Relaxed structures: Ga2Al3AsSb4

Films of Ga2Al3AsSb4 with (11-20) faces were cut to different thicknesses. Each has the bulk's composition, and bare surfaces. Indices refer to the conventional cell of the ordered crystal (R3m). The in-plane lattice was held at the bulk's, and all atoms relaxed.

Ga2Al3AsSb4 (R3m), relaxed in PBEsol (VASP):
{"group": "R3m", "cell": {"a": 4.279, "c": 52.467}, "sites": [["Al", "3a", 0, 0, 0.5967], ["Al", "3a", 0, 0, 0.8015], ["Al", "3a", 0, 0, 0.9987], ["As", "3a", 0, 0, 0.25], ["Ga", "3a", 0, 0, 0.203], ["Ga", "3a", 0, 0, 0.4001], ["Sb", "3a", 0, 0, 0.0495], ["Sb", "3a", 0, 0, 0.4505], ["Sb", "3a", 0, 0, 0.6476], ["Sb", "3a", 0, 0, 0.8523]]}

The (11-20) surface of Ga2Al3AsSb4 (R3m), 4.3 Å film, relaxed in PBEsol (VASP):
20
Lattice="17.6639 0 0 -1.0367 7.338 0 0 0 15.1395" pbc="T T F"
Sb 11.607 0.126 6.143
Sb 14.718 3.151 6.163
Sb 7.386 4.501 6.18
Sb 0.222 6.151 6.153
As 4.325 1.683 6.471
Ga 13.872 0.902 7.269
Ga 6.502 2.309 7.346
Al 17.005 3.914 7.301
Al 9.678 5.247 7.325
Al 2.496 6.871 7.333
Al 17.523 0.245 7.839
Al 10.197 1.578 7.815
Al 3.014 3.202 7.807
Ga 5.984 5.978 7.794
Ga 13.354 4.571 7.87
As 3.806 5.352 8.668
Sb 7.904 0.832 8.96
Sb 0.74 2.482 8.987
Sb 11.089 3.795 8.997
Sb 14.2 6.82 8.976

The (11-20) surface of Ga2Al3AsSb4 (R3m), 6.4 Å film, relaxed in PBEsol (VASP):
30
Lattice="17.6639 0 0 -1.0367 7.338 0 0 0 17.279" pbc="T T F"
Sb 11.409 0.38 6.176
Sb 14.515 3.367 6.197
Sb 7.098 4.796 6.215
Sb 0.113 6.324 6.172
As 4.154 1.806 6.453
Ga 13.896 0.9 6.898
Al 17.026 3.893 6.913
Al 9.622 5.286 6.931
Ga 6.47 2.349 6.956
Al 2.564 6.824 7.068
Sb 7.906 0.895 8.639
Al 10.596 1.151 8.639
Sb 0.748 2.418 8.639
Al 3.423 2.772 8.639
Sb 11.043 3.815 8.639
Ga 13.718 4.17 8.639
As 3.772 5.321 8.639
Ga 6.263 5.629 8.639
Sb 14.25 6.797 8.639
Al -0.716 7.089 8.639
Al 2.564 6.824 10.211
Ga 6.47 2.349 10.323
Al 9.622 5.286 10.348
Ga 13.896 0.9 10.381
Al 17.026 3.893 10.366
As 4.154 1.806 10.826
Sb 11.409 0.38 11.103
Sb 14.515 3.367 11.082
Sb 7.098 4.796 11.064
Sb 0.113 6.324 11.107

The (11-20) surface of Ga2Al3AsSb4 (R3m), 8.6 Å film, relaxed in PBEsol (VASP):
40
Lattice="17.6639 0 0 -1.0367 7.338 0 0 0 19.4185" pbc="T T F"
Sb 11.375 0.384 6.089
Sb 14.544 3.364 6.138
Sb 0.138 6.311 6.109
Sb 7.105 4.765 6.159
As 4.137 1.803 6.534
Ga 13.803 0.97 6.969
Al 16.99 3.959 7.027
Al 9.568 5.354 7.022
Ga 6.43 2.392 7.08
Al 2.488 6.86 7.244
Al -0.858 7.21 8.426
Al 10.5 1.273 8.463
Ga 13.649 4.281 8.479
Ga 6.218 5.704 8.495
Al 3.366 2.851 8.629
Sb 7.845 0.943 8.728
Sb 0.7 2.484 8.74
Sb 11.012 3.891 8.697
As 3.759 5.369 8.728
Sb 14.151 6.883 8.69
Sb 11.531 0.222 10.721
As 4.278 1.7 10.69
Sb 14.669 3.214 10.728
Sb 7.327 4.612 10.691
Sb 0.182 6.153 10.679
Al 2.848 6.52 10.789
Ga 14.167 0.612 10.94
Ga 6.736 2.034 10.924
Al -0.34 3.541 10.992
Al 9.982 4.942 10.955
Al 3.006 3.191 12.175
Ga 5.912 6.061 12.338
Al 17.509 0.29 12.392
Al 10.086 1.685 12.396
Ga 13.284 4.639 12.45
As 3.619 5.472 12.885
Sb 7.623 1.096 13.259
Sb 0.657 2.642 13.31
Sb 10.857 4.053 13.329
Sb 14.026 7.033 13.28
